Orthorhombic TmFeSn2 from first principles

The starting structure is that of DyIrGe2 (Immm), with Dy replaced by Tm, Ir replaced by Fe, and Ge replaced by Sn.

Method
VASP relaxed the atoms and the lattice in PBE, with PBE PAW potentials (Fe_pv, Sn_d, Tm_3), a 520 eV cutoff, Gaussian smearing of 0.1 eV and 6×6×6 k-points along the computed cell's own vectors. The spins are collinear and spin–orbit coupling is left out, so no moment has an orbital part. An atom's moment is the part within a sphere round it, so the atoms' moments needn't add up to the cell's. In a test, such moments on V to Ni lay typically 0.2 to 0.4 μB from measured ordered moments. In a test, a search of spin orders like the one below ended with antiparallel spins for three in four known antiferromagnets, and with parallel ones for seven in eight ferromagnets.

Computing times, on virtual CPUs of a shared server
Method | k-points | Work | Runs | Total CPU time
PBE (VASP) | 6×6×6 | 1 cell of 16 atoms, relaxed | 7 | 12 h
A total includes any relaxation, mostly from another method's geometry, and further runs for band edges, spin states, other properties or references, whose cells and meshes can differ.

The 4f electrons of Tm are frozen in the core, as in Tm³⁺, so no computed moment includes theirs. By Hund's rules the free ion has 7 μB, from spin and orbit together, and a crystal's field can lower that. The PBE formation energy is against the pure elements, each relaxed by the same method, and has no fitted corrections. In a test on known compounds, such values lay typically 0.05 eV per atom from measured enthalpies, and over 0.18 in one case of ten. It doesn't show whether the crystal is stable against other compounds.

Results
Net spin moment of the 16-atom cell, without the 4f electrons of Tm: PBE gives 0.00 μB
Formation energy: PBE gives −0.228 eV/atom
Volume: PBE gives 21.94 Å³ per atom

In PBE the state given has antiparallel spins that cancel, and no gap or one of under 0.1 eV. Its spins started with sizes of 3 μB on Fe. The crystal was first relaxed from a start with parallel spins, and two other patterns of signs were then tried at that geometry. The lower lay 2 meV per atom of Fe below the first state, so it was relaxed in its turn and is the one given. The first had parallel spins, with a net moment of 3.99 μB for this cell. So small a difference leaves the true order open. The relaxation kept the symmetry of the atoms and their starting spins. Any distortions of under 0.02 Å were then averaged out.

Structure
The crystal is orthorhombic (Immm). Its 16-atom cell in fractional coordinates:
a, b, c = 4.426, 9.473, 9.87 Å; α, β, γ = 118.68°, 102.96°, 90°
Fe 0.6434 0.89 0.2869
Fe 0.3566 0.11 0.7131
Fe 0.6434 0.3968 0.2869
Fe 0.3566 0.6032 0.7131
Sn 0.5858 0.0858 0.1716
Sn 0.4142 0.9142 0.8284
Sn 0.5833 0.5833 0.1666
Sn 0.4167 0.4167 0.8334
Sn 0.8021 0.9684 0.6043
Sn 0.1979 0.0316 0.3957
Sn 0.8021 0.6359 0.6043
Sn 0.1979 0.3641 0.3957
Tm 0 0.7344 0
Tm 0 0.2656 0
Tm 0.209 0.709 0.4181
Tm 0.791 0.291 0.5819

Spin moments in μB, without the 4f electrons of Tm, in the same order of atoms:
PBE: 1.41 −1.41 −1.41 1.41 0.00 0.00 0.00 0.00 0.02 −0.02 −0.02 0.02 −0.12 0.12 0.00 0.00